Crystal record: SrAuAl3 (I4mm)

SrAuAl3 was modelled from SrAuSn3 (I4mm) by replacing Sn by Al.

Structure relaxed by r2SCAN in our DFT code. Relaxed separately: PBEsol (our DFT code).

Computing times, on virtual CPUs of a shared AMD EPYC server
Method | k-points | One run
r2SCAN (our DFT code) | 9×9×9 | 44 s on 1 CPU
PBEsol (our DFT code) | 9×9×9 | 31 s on 1 CPU
rSCAN (VASP) | 9×9×9 | not given
HSE06 (our DFT code) | 7×7×7 | 44 s on 4 CPUs
HISS+SOC (our DFT code) | 7×7×7 | 2.8 min on 8 CPUs
One run is the wall time to compute the 5-atom cell from scratch, at fixed geometry with those k-points, plus any analysis of its bands, orbitals and charges, which differs between methods.

The plasma energy is the unscreened one, from the bands' slopes on the Fermi surface, which was sampled on a fine grid of its own, and not on the k-mesh. It is not the plasmon's energy, which is shifted by transitions between bands. Among metals that have been measured, Drude fits to optical data mostly come within 10% of such values for simple and noble metals. They are up to about 40% lower for transition metals and their compounds, and lower still for strongly correlated ones. The mean over directions is a root mean square. Spin-orbit coupling can matter with Au: in tests on metals with 5d elements, it lowered the plasma energy by 5% typically and 17% at most. The resistivity is only the part that phonons cause in a perfect, ordered crystal, by the Boltzmann equation with harmonic phonons and no thermal expansion. In tests, half of 74 compounds measured 1.1 to 2 times r2SCAN's value, or 1.2 to 2.1 times PBEsol's, in part from their defects. A quarter measured more, carbides often several times as much, and a few about a third less than was computed. Spin-orbit coupling is left out, and can matter with Au: in tests with Ta, W, Re, Ir and Pt, leaving it out put the resistivity 4 to 36% low. The mean over directions is the inverse of the mean conductivity, and is near a polycrystal's value.

The crystal is tetragonal (I4mm). Its primitive cell in POSCAR format:
SrAuAl3
1.0
-4.3404 0 0
0 4.3404 0
2.1702 -2.1702 -5.6756
Sr Al Au
1 3 1
Direct
0.0058 0.0058 0.0116
0.3981 0.3981 0.7962
0.7546 0.2546 0.5092
0.2546 0.7546 0.5092
0.6261 0.6261 0.2521

At 0 K, r2SCAN finds no imaginary vibration in a supercell of 40 atoms.

Formation energy (eV/atom): r2SCAN gives −0.546, PBEsol gives −0.506
Volume per atom (Å³): r2SCAN gives 21.38, PBEsol gives 21.01
Resistivity from phonons at 300 K (mean over directions), in μΩ cm: r2SCAN gives 12.8, PBEsol gives 13.1
Drude plasma energy (mean over directions), in eV: r2SCAN gives 5.44, PBEsol gives 5.37

It has no band gap in r2SCAN. It has none in HSE06 or HISS+SOC either.